Relaxed structures: ZrCrCN

Superlattices of ZrCrCN and HfCrCN were built with (0001) interfaces. Each has n planes of Zr and then n of Hf, and n was varied. Each stands free: its atoms and lattice relaxed, so the two kinds of layer share one in-plane lattice. The two pure crystals are given unstrained, in the same structure.

HfZrCr2C2N2 (P3m1), 2 + 2 superlattice, spin-polarized, relaxed in PBEsol:
{"group": "P3m1", "cell": {"a": 3.024, "c": 21.443}, "sites": [["C", "1c", "2/3", "1/3", 0.1793], ["C", "1c", "2/3", "1/3", 0.4272], ["C", "1c", "2/3", "1/3", 0.6791], ["C", "1c", "2/3", "1/3", 0.9312], ["Cr", "1b", "1/3", "2/3", 0.1276], ["Cr", "1b", "1/3", "2/3", 0.3766], ["Cr", "1b", "1/3", "2/3", 0.6274], ["Cr", "1b", "1/3", "2/3", 0.8784], ["Hf", "1b", "1/3", "2/3", 0.0024], ["Hf", "1b", "1/3", "2/3", 0.2511], ["N", "1a", 0, 0, 0.0653], ["N", "1a", 0, 0, 0.3135], ["N", "1a", 0, 0, 0.5674], ["N", "1a", 0, 0, 0.8191], ["Zr", "1b", "1/3", "2/3", 0.5016], ["Zr", "1b", "1/3", "2/3", 0.7528]]}

HfCrCN (P3m1), spin-polarized, not the ground state, relaxed in PBEsol:
{"group": "P3m1", "cell": {"a": 3.027, "c": 5.331}, "sites": [["C", "1a", 0, 0, 0.72], ["Cr", "1c", "2/3", "1/3", 0.5116], ["Hf", "1c", "2/3", "1/3", 0.0084], ["N", "1b", "1/3", "2/3", 0.26]]}
